Relaxed structures: YVO4

The amount of Bi in YVO4 was varied, by putting it in place of one Y atom in cells of 48 and 24 atoms. In each cell the atoms and the lattice relaxed.

YVO4 (I41/a), relaxed in r2SCAN+D3(BJ):
{"group": "I4_1/a", "origin": 2, "cell": {"a": 5.014, "c": 11.158}, "sites": [["O", "16f", 0.1453, 0.4966, 0.7942], ["V", "4a", 0, 0.25, 0.125], ["Y", "4b", 0, 0.25, 0.625]]}

Bi substituting for Y in YVO4 (I41/a), 12.5% Bi, relaxed in HSE06:
{"group": "I-4", "cell": {"a": 7.109, "c": 22.529}, "sites": [["Bi", "2b", 0, 0, 0.5], ["O", "8g", 0.0503, 0.3041, 0.1659], ["O", "8g", 0.0517, 0.3058, 0.6653], ["O", "8g", 0.0528, 0.8007, 0.4128], ["O", "8g", 0.0538, 0.8074, 0.9139], ["O", "8g", 0.0542, 0.198, 0.7897], ["O", "8g", 0.0545, 0.1973, 0.2897], ["O", "8g", 0.057, 0.693, 0.5412], ["O", "8g", 0.0577, 0.6979, 0.0393], ["V", "4e", 0, 0, 0.25], ["V", "4f", 0, 0.5, 0.0001], ["V", "8g", 0.2487, 0.2487, 0.1265], ["Y", "2a", 0, 0, 0], ["Y", "2c", 0, 0.5, 0.25], ["Y", "2d", 0, 0.5, 0.75], ["Y", "8g", 0.2489, 0.2492, 0.8742]]}

Bi substituting for Y in YVO4 (I41/a), 12.5% Bi, relaxed in PBEsol:
{"group": "I-4", "cell": {"a": 7.097, "c": 22.377}, "sites": [["Bi", "2b", 0, 0, 0.5], ["O", "8g", 0.048, 0.3033, 0.1666], ["O", "8g", 0.0492, 0.3051, 0.666], ["O", "8g", 0.0507, 0.7993, 0.4133], ["O", "8g", 0.0518, 0.807, 0.9145], ["O", "8g", 0.0532, 0.2002, 0.7903], ["O", "8g", 0.0536, 0.1995, 0.2904], ["O", "8g", 0.0564, 0.6944, 0.5419], ["O", "8g", 0.0577, 0.7004, 0.04], ["V", "4e", 0, 0, 0.25], ["V", "4f", 0, 0.5, 0.0004], ["V", "8g", 0.2485, 0.7513, 0.8733], ["Y", "2a", 0, 0, 0], ["Y", "2c", 0, 0.5, 0.25], ["Y", "2d", 0, 0.5, 0.75], ["Y", "8g", 0.2486, 0.2489, 0.8742]]}

Bi substituting for Y in YVO4 (I41/a), 12.5% Bi, relaxed in r2SCAN:
{"group": "I-4", "cell": {"a": 7.127, "c": 22.509}, "sites": [["Bi", "2b", 0, 0, 0.5], ["O", "8g", 0.0492, 0.3034, 0.1662], ["O", "8g", 0.0504, 0.3051, 0.6657], ["O", "8g", 0.0517, 0.7998, 0.4132], ["O", "8g", 0.0525, 0.8068, 0.9143], ["O", "8g", 0.0534, 0.1992, 0.7901], ["O", "8g", 0.0538, 0.1986, 0.2901], ["O", "8g", 0.0562, 0.694, 0.5416], ["O", "8g", 0.0573, 0.6992, 0.0397], ["V", "4e", 0, 0, 0.25], ["V", "4f", 0, 0.5, 0.0002], ["V", "8g", 0.2486, 0.7512, 0.8735], ["Y", "2a", 0, 0, 0], ["Y", "2c", 0, 0.5, 0.25], ["Y", "2d", 0, 0.5, 0.75], ["Y", "8g", 0.2489, 0.2491, 0.8743]]}

Bi substituting for Y in YVO4 (I41/a), 12.5% Bi, relaxed in r2SCAN+D3(BJ):
{"group": "I-4", "cell": {"a": 7.108, "c": 22.419}, "sites": [["Bi", "2b", 0, 0, 0.5], ["O", "8g", 0.0488, 0.3031, 0.1664], ["O", "8g", 0.05, 0.3047, 0.6658], ["O", "8g", 0.0514, 0.7994, 0.4134], ["O", "8g", 0.0522, 0.8065, 0.9145], ["O", "8g", 0.0529, 0.1995, 0.7902], ["O", "8g", 0.0534, 0.1989, 0.2903], ["O", "8g", 0.0558, 0.6943, 0.5418], ["O", "8g", 0.0571, 0.6997, 0.0398], ["V", "4e", 0, 0, 0.25], ["V", "4f", 0, 0.5, 0.0003], ["V", "8g", 0.2486, 0.7512, 0.8735], ["Y", "2a", 0, 0, 0], ["Y", "2c", 0, 0.5, 0.25], ["Y", "2d", 0, 0.5, 0.75], ["Y", "8g", 0.2488, 0.2491, 0.8743]]}

Bi substituting for Y in YVO4 (I41/a), 12.5% Bi, relaxed in HISS:
{"group": "I-4", "cell": {"a": 7.086, "c": 22.413}, "sites": [["Bi", "2b", 0, 0, 0.5], ["O", "8g", 0.051, 0.3039, 0.1658], ["O", "8g", 0.0525, 0.3056, 0.6653], ["O", "8g", 0.0537, 0.8008, 0.4129], ["O", "8g", 0.054, 0.1973, 0.7897], ["O", "8g", 0.0543, 0.8071, 0.914], ["O", "8g", 0.0543, 0.1966, 0.2897], ["O", "8g", 0.0566, 0.6926, 0.5411], ["O", "8g", 0.0574, 0.6972, 0.0393], ["V", "4e", 0, 0, 0.25], ["V", "4f", 0, 0.5, 0.0001], ["V", "8g", 0.2487, 0.2487, 0.1264], ["Y", "2a", 0, 0, 0], ["Y", "2c", 0, 0.5, 0.25], ["Y", "2d", 0, 0.5, 0.75], ["Y", "8g", 0.249, 0.2493, 0.8743]]}

Bi substituting for Y in YVO4 (I41/a), 25% Bi, relaxed in HSE06:
24
Lattice="-2.5197 -2.5192 5.6577 2.5197 2.5192 5.6577 -5.0403 5.0392 0" pbc="T T T"
V -2.534 2.533 0
O -1.266 1.783 0.865
O -3.803 3.234 0.906
Y -5.04 2.52 2.83
Bi 0 2.519 2.83
V -2.52 5.039 2.832
O -3.234 3.759 3.716
O -1.836 1.259 3.755
O -4.342 1.284 4.764
O 0.753 1.253 4.779
O -5.738 3.756 4.764
O -0.754 3.786 4.779
Y -7.549 2.512 5.658
Y -2.531 2.528 5.658
V -5.027 5.026 5.658
O -1.254 0.737 6.523
O -3.758 4.325 6.564
O -3.789 1.827 7.557
O 1.287 1.815 7.602
O -6.291 3.213 7.557
O -1.287 3.224 7.602
V 0 2.519 8.484
O -0.684 1.26 9.413
O -4.327 3.8 9.374

Bi substituting for Y in YVO4 (I41/a), 25% Bi, relaxed in PBEsol:
24
Lattice="-2.5157 -2.5155 5.6204 2.5157 2.5155 5.6204 -5.0321 5.0316 0" pbc="T T T"
O -1.258 1.761 0.871
O -3.805 3.242 0.915
Y -5.032 2.516 2.811
Bi 0 2.516 2.81
V -2.516 5.031 2.819
O -1.823 1.262 3.747
O -3.244 3.743 3.708
O -4.321 1.292 4.72
O 0.77 1.253 4.734
O -5.743 3.74 4.72
O -0.771 3.778 4.734
V -5.045 0.016 5.621
Y -7.535 2.505 5.621
Y -2.529 2.527 5.621
V -5.019 5.016 5.621
O -1.258 0.755 6.491
O -3.743 4.306 6.536
O -3.781 1.812 7.49
O 1.297 1.799 7.537
O -6.283 3.22 7.49
O -1.297 3.232 7.537
V 0 2.516 8.422
O -4.304 3.804 9.328
O -0.693 1.254 9.367

Bi substituting for Y in YVO4 (I41/a), 25% Bi, relaxed in r2SCAN:
24
Lattice="-2.5261 -2.5257 5.6523 2.5261 2.5257 5.6523 -5.053 5.0522 0" pbc="T T T"
V -2.539 2.54 0.001
O -1.267 1.777 0.873
O -3.815 3.251 0.914
Y -5.053 2.526 2.827
Bi 0 2.526 2.826
V -2.527 5.052 2.832
O -3.252 3.765 3.723
O -1.831 1.264 3.76
O -4.342 1.291 4.752
O 0.764 1.256 4.766
O -5.763 3.762 4.752
O -0.765 3.795 4.766
Y -7.568 2.517 5.652
Y -2.538 2.536 5.652
V -5.04 5.038 5.653
O -1.26 0.749 6.525
O -3.764 4.327 6.566
O -3.798 1.821 7.54
O -6.307 3.231 7.54
O 1.295 1.81 7.586
O -1.295 3.241 7.586
V 0 2.526 8.473
O -0.695 1.262 9.413
O -4.328 3.813 9.375

Bi substituting for Y in YVO4 (I41/a), 25% Bi, relaxed in r2SCAN+D3(BJ):
24
Lattice="-2.519 -2.5185 5.6291 2.519 2.5185 5.6291 -5.0392 5.0381 0" pbc="T T T"
O -1.264 1.768 0.873
O -3.805 3.245 0.913
Y -5.039 2.519 2.815
Bi 0 2.519 2.815
V -2.52 5.038 2.821
O -1.823 1.26 3.748
O -3.247 3.754 3.711
O -4.326 1.288 4.729
O 0.766 1.252 4.742
O -5.751 3.751 4.729
O -0.766 3.785 4.742
V -5.051 0.015 5.63
Y -7.547 2.51 5.629
Y -2.531 2.529 5.629
V -5.027 5.023 5.63
O -1.256 0.751 6.502
O -3.754 4.312 6.542
O -3.789 1.812 7.506
O -6.289 3.226 7.506
O 1.292 1.802 7.551
O -1.293 3.236 7.551
V 0 2.519 8.437
O -4.312 3.803 9.34
O -0.697 1.259 9.377

Bi substituting for Y in YVO4 (I41/a), 25% Bi, relaxed in HISS:
24
Lattice="-2.5113 -2.5108 5.6269 2.5113 2.5108 5.6269 -5.0234 5.0222 0" pbc="T T T"
V -2.525 2.524 0
O -1.266 1.781 0.862
O -3.785 3.221 0.901
Y -5.023 2.511 2.814
Bi 0 2.511 2.816
V -2.512 5.022 2.817
O -1.83 1.251 3.732
O -3.221 3.751 3.698
O -4.328 1.274 4.738
O -5.718 3.748 4.738
O 0.746 1.245 4.751
O -0.746 3.777 4.751
Y -7.524 2.504 5.627
Y -2.522 2.518 5.627
V -5.01 5.01 5.627
O -1.246 0.73 6.489
O -3.75 4.313 6.528
O -3.78 1.821 7.518
O -6.266 3.201 7.518
O 1.278 1.811 7.559
O -1.278 3.211 7.559
V 0 2.511 8.437
O -4.314 3.783 9.325
O -0.682 1.26 9.359
